Relaxed structures: Mn4N

The amount of O in Mn4N was varied, by putting it in place of one N atom in cells of 40 and 20 atoms. In each cell the atoms and the lattice relaxed.

O substituting for N in Mn4N (Pm-3m), 25% O, spin-polarized, relaxed in PBEsol (doubtful):
{"group": "Im-3m", "cell": {"a": 7.377}, "sites": [["Mn", "8c", 0.25, 0.25, 0.25], ["Mn", "12d", 0, 0.25, 0.5], ["Mn", "12e", 0, 0, 0.2517], ["N", "6b", 0, 0, 0.5], ["O", "2a", 0, 0, 0]]}
